Relaxed structures: AuCu2Zn

In AuCu2Zn, every Cu atom was replaced by Pd or Ag. Each began in the structure of AuCu2Zn, and the atoms and the lattice relaxed within its symmetry.

AuCu2Zn (I4/mmm), relaxed in optB88-vdW (VASP):
{"group": "I4/mmm", "cell": {"a": 3.834, "c": 7.677}, "sites": [["Au", "2a", 0, 0, 0], ["Cu", "4d", 0, 0.5, 0.25], ["Zn", "2b", 0, 0, 0.5]]}

AuCu2Zn (I4/mmm), relaxed in TM (VASP):
{"group": "I4/mmm", "cell": {"a": 3.763, "c": 7.507}, "sites": [["Au", "2a", 0, 0, 0], ["Cu", "4d", 0, 0.5, 0.25], ["Zn", "2b", 0, 0, 0.5]]}

AuCu2Zn (I4/mmm), relaxed in r2SCAN+rVV10+SOC (our DFT code):
{"group": "I4/mmm", "cell": {"a": 3.767, "c": 7.508}, "sites": [["Au", "2a", 0, 0, 0], ["Cu", "4d", 0, 0.5, 0.25], ["Zn", "2b", 0, 0, 0.5]]}

AuPd2Zn (I4/mmm), relaxed in PBEsol (our DFT code):
{"group": "I4/mmm", "cell": {"a": 4.089, "c": 7.124}, "sites": [["Au", "2a", 0, 0, 0], ["Pd", "4d", 0, 0.5, 0.25], ["Zn", "2b", 0, 0, 0.5]]}

AuPd2Zn (I4/mmm), relaxed in optB88-vdW (VASP):
{"group": "I4/mmm", "cell": {"a": 4.173, "c": 7.2}, "sites": [["Au", "2a", 0, 0, 0], ["Pd", "4d", 0, 0.5, 0.25], ["Zn", "2b", 0, 0, 0.5]]}

AuPd2Zn (I4/mmm), relaxed in TM (VASP):
{"group": "I4/mmm", "cell": {"a": 4.09, "c": 7.166}, "sites": [["Au", "2a", 0, 0, 0], ["Pd", "4d", 0, 0.5, 0.25], ["Zn", "2b", 0, 0, 0.5]]}

AuPd2Zn (I4/mmm), relaxed in r2SCAN+rVV10+SOC (our DFT code):
{"group": "I4/mmm", "cell": {"a": 4.1, "c": 7.125}, "sites": [["Au", "2a", 0, 0, 0], ["Pd", "4d", 0, 0.5, 0.25], ["Zn", "2b", 0, 0, 0.5]]}

AuAg2Zn (I4/mmm), relaxed in PBEsol (our DFT code):
{"group": "I4/mmm", "cell": {"a": 3.942, "c": 8.272}, "sites": [["Ag", "4d", 0, 0.5, 0.25], ["Au", "2a", 0, 0, 0], ["Zn", "2b", 0, 0, 0.5]]}

AuAg2Zn (I4/mmm), relaxed in optB88-vdW (VASP):
{"group": "I4/mmm", "cell": {"a": 4.009, "c": 8.464}, "sites": [["Ag", "4d", 0, 0.5, 0.25], ["Au", "2a", 0, 0, 0], ["Zn", "2b", 0, 0, 0.5]]}

AuAg2Zn (I4/mmm), relaxed in TM (VASP):
{"group": "I4/mmm", "cell": {"a": 3.943, "c": 8.286}, "sites": [["Ag", "4d", 0, 0.5, 0.25], ["Au", "2a", 0, 0, 0], ["Zn", "2b", 0, 0, 0.5]]}

AuAg2Zn (I4/mmm), relaxed in r2SCAN+rVV10+SOC (our DFT code):
{"group": "I4/mmm", "cell": {"a": 3.937, "c": 8.351}, "sites": [["Ag", "4d", 0, 0.5, 0.25], ["Au", "2a", 0, 0, 0], ["Zn", "2b", 0, 0, 0.5]]}

AuAg2Zn (I4/mmm), held on the lattice of AuCu2Zn, relaxed in r2SCAN (our DFT code):
{"group": "I4/mmm", "cell": {"a": 3.785, "c": 7.572}, "sites": [["Ag", "4d", 0, 0.5, 0.25], ["Au", "2a", 0, 0, 0], ["Zn", "2b", 0, 0, 0.5]]}

AuAg2Zn (I4/mmm), held on the lattice of AuCu2Zn, relaxed in PBEsol (our DFT code):
{"group": "I4/mmm", "cell": {"a": 3.767, "c": 7.521}, "sites": [["Ag", "4d", 0, 0.5, 0.25], ["Au", "2a", 0, 0, 0], ["Zn", "2b", 0, 0, 0.5]]}

AuAg2Zn (I4/mmm), held on the lattice of AuCu2Zn, relaxed in optB88-vdW (VASP):
{"group": "I4/mmm", "cell": {"a": 3.834, "c": 7.676}, "sites": [["Ag", "4d", 0, 0.5, 0.25], ["Au", "2a", 0, 0, 0], ["Zn", "2b", 0, 0, 0.5]]}

AuAg2Zn (I4/mmm), held on the lattice of AuCu2Zn, relaxed in TM (VASP):
{"group": "I4/mmm", "cell": {"a": 3.764, "c": 7.5}, "sites": [["Ag", "4d", 0, 0.5, 0.25], ["Au", "2a", 0, 0, 0], ["Zn", "2b", 0, 0, 0.5]]}

AuAg2Zn (I4/mmm), held on the lattice of AuCu2Zn, relaxed in r2SCAN+rVV10+SOC (our DFT code):
{"group": "I4/mmm", "cell": {"a": 3.767, "c": 7.508}, "sites": [["Ag", "4d", 0, 0.5, 0.25], ["Au", "2a", 0, 0, 0], ["Zn", "2b", 0, 0, 0.5]]}
